Relaxed structures: MoCo3Si4

In MoCo3Si4, every Mo atom was replaced by Nb or W. Each began in the structure of MoCo3Si4, and the atoms and the lattice relaxed within its symmetry.

MoCo3Si4 (R3), relaxed in BLYP (VASP):
{"group": "R3", "cell": {"a": 6.595, "c": 8.199}, "sites": [["Co", "9b", 0.0914, 0.6671, 0.0417], ["Mo", "3a", 0, 0, 0.8697], ["Si", "3a", 0, 0, 0.1694], ["Si", "9b", 0.0462, 0.2622, 0.6119]]}

MoCo3Si4 (R3), relaxed in MS-PBEl (VASP):
{"group": "R3", "cell": {"a": 6.385, "c": 8.008}, "sites": [["Co", "9b", 0.1031, 0.686, 0.0461], ["Mo", "3a", 0, 0, 0.8634], ["Si", "3a", 0, 0, 0.1648], ["Si", "9b", 0.0381, 0.2594, 0.6112]]}

MoCo3Si4 (R3), relaxed in HSE06 (our DFT code):
{"group": "R3", "cell": {"a": 6.382, "c": 7.939}, "sites": [["Co", "9b", 0.1052, 0.6801, 0.0453], ["Mo", "3a", 0, 0, 0.8652], ["Si", "3a", 0, 0, 0.1651], ["Si", "9b", 0.0411, 0.2617, 0.6113]]}

MoCo3Si4 (R3), relaxed in HISS (our DFT code):
{"group": "R3", "cell": {"a": 6.357, "c": 7.868}, "sites": [["Co", "9b", 0.106, 0.6802, 0.0454], ["Mo", "3a", 0, 0, 0.8651], ["Si", "3a", 0, 0, 0.1654], ["Si", "9b", 0.0402, 0.2622, 0.6111]]}

NbCo3Si4 (R3), relaxed in PBEsol (our DFT code):
{"group": "R3", "cell": {"a": 6.401, "c": 8.193}, "sites": [["Co", "9b", 0.0969, 0.6861, 0.0468], ["Nb", "3a", 0, 0, 0.8648], ["Si", "3a", 0, 0, 0.1709], ["Si", "9b", 0.0292, 0.2505, 0.6079]]}

NbCo3Si4 (R3), relaxed in BLYP (VASP):
{"group": "R3", "cell": {"a": 6.646, "c": 8.402}, "sites": [["Co", "9b", 0.0023, 0.7553, 0.3763], ["Nb", "3a", 0, 0, 0.8708], ["Si", "3a", 0, 0, 0.1753], ["Si", "9b", 0.0396, 0.2532, 0.6083]]}

NbCo3Si4 (R3), relaxed in MS-PBEl (VASP):
{"group": "R3", "cell": {"a": 6.414, "c": 8.206}, "sites": [["Co", "9b", 0.0989, 0.6879, 0.0472], ["Nb", "3a", 0, 0, 0.864], ["Si", "3a", 0, 0, 0.1701], ["Si", "9b", 0.029, 0.2511, 0.6081]]}

NbCo3Si4 (R3), relaxed in HSE06 (our DFT code):
{"group": "R3", "cell": {"a": 6.431, "c": 8.133}, "sites": [["Co", "9b", 0.0947, 0.6751, 0.0455], ["Nb", "3a", 0, 0, 0.8667], ["Si", "3a", 0, 0, 0.1725], ["Si", "9b", 0.0338, 0.2538, 0.6081]]}

NbCo3Si4 (R3), relaxed in HISS (our DFT code):
{"group": "R3", "cell": {"a": 6.502, "c": 7.841}, "sites": [["Co", "9b", 0.0105, 0.7474, 0.6231], ["Nb", "3a", 0, 0, 0.1336], ["Si", "3a", 0, 0, 0.8235], ["Si", "9b", 0.1008, 0.4065, 0.0578]]}

WCo3Si4 (R3), relaxed in r2SCAN (our DFT code):
{"group": "R3", "cell": {"a": 6.398, "c": 8.004}, "sites": [["Co", "9b", 0.0979, 0.6834, 0.0455], ["Si", "3a", 0, 0, 0.1684], ["Si", "9b", 0.0358, 0.2566, 0.61], ["W", "3a", 0, 0, 0.8651]]}

WCo3Si4 (R3), relaxed in BLYP (VASP):
{"group": "R3", "cell": {"a": 6.618, "c": 8.188}, "sites": [["Co", "9b", 0.0897, 0.6669, 0.0418], ["Si", "3a", 0, 0, 0.1713], ["Si", "9b", 0.0446, 0.2613, 0.6113], ["W", "3a", 0, 0, 0.8695]]}

WCo3Si4 (R3), relaxed in MS-PBEl (VASP):
{"group": "R3", "cell": {"a": 6.407, "c": 7.991}, "sites": [["Co", "9b", 0.1007, 0.6866, 0.046], ["Si", "3a", 0, 0, 0.1672], ["Si", "9b", 0.0357, 0.258, 0.6104], ["W", "3a", 0, 0, 0.8635]]}

WCo3Si4 (R3), relaxed in HSE06 (our DFT code):
{"group": "R3", "cell": {"a": 6.405, "c": 7.952}, "sites": [["Co", "9b", 0.1049, 0.68, 0.0455], ["Si", "3a", 0, 0, 0.1671], ["Si", "9b", 0.0394, 0.26, 0.6104], ["W", "3a", 0, 0, 0.8652]]}

WCo3Si4 (R3), relaxed in HISS (our DFT code):
{"group": "R3", "cell": {"a": 6.382, "c": 7.882}, "sites": [["Co", "9b", 0.1059, 0.6801, 0.0457], ["Si", "3a", 0, 0, 0.1674], ["Si", "9b", 0.0385, 0.2606, 0.6102], ["W", "3a", 0, 0, 0.865]]}
